Relaxed structures: Eu2GaAl3

Biaxial strain was applied to Eu2GaAl3 in the (0001) plane. Positive strain is tensile. Indices refer to the conventional cell of the ordered crystal (R-3m). On the cubic axes of the simpler crystal in which Al and Ga aren't told apart, (0001) is of the type {111}. The atoms and the rest of the lattice relaxed, so that the only stress is the imposed one.

Eu2GaAl3 (R-3m), -0.75% biaxial strain in the (0001) plane, spin-polarized, relaxed in PBEsol (VASP):
{"group": "R-3m", "cell": {"a": 5.533, "c": 13.841}, "sites": [["Al", "9e", 0, 0.5, 0], ["Eu", "6c", 0, 0, 0.1262], ["Ga", "3b", 0, 0, 0.5]]}

Eu2GaAl3 (R-3m), -1.5% biaxial strain in the (0001) plane, spin-polarized, relaxed in PBEsol (VASP):
{"group": "R-3m", "cell": {"a": 5.491, "c": 13.898}, "sites": [["Al", "9e", 0, 0.5, 0], ["Eu", "6c", 0, 0, 0.1267], ["Ga", "3b", 0, 0, 0.5]]}

Eu2GaAl3 (R-3m), -2.25% biaxial strain in the (0001) plane, spin-polarized, relaxed in PBEsol (VASP):
{"group": "R-3m", "cell": {"a": 5.449, "c": 13.957}, "sites": [["Al", "9e", 0, 0.5, 0], ["Eu", "6c", 0, 0, 0.1272], ["Ga", "3b", 0, 0, 0.5]]}

Eu2GaAl3 (R-3m), -2.25% biaxial strain in the (0001) plane, other dimensions held, spin-polarized, relaxed in PBEsol (VASP):
{"group": "R-3m", "cell": {"a": 5.449, "c": 13.787}, "sites": [["Al", "9e", 0, 0.5, 0], ["Eu", "6c", 0, 0, 0.1269], ["Ga", "3b", 0, 0, 0.5]]}
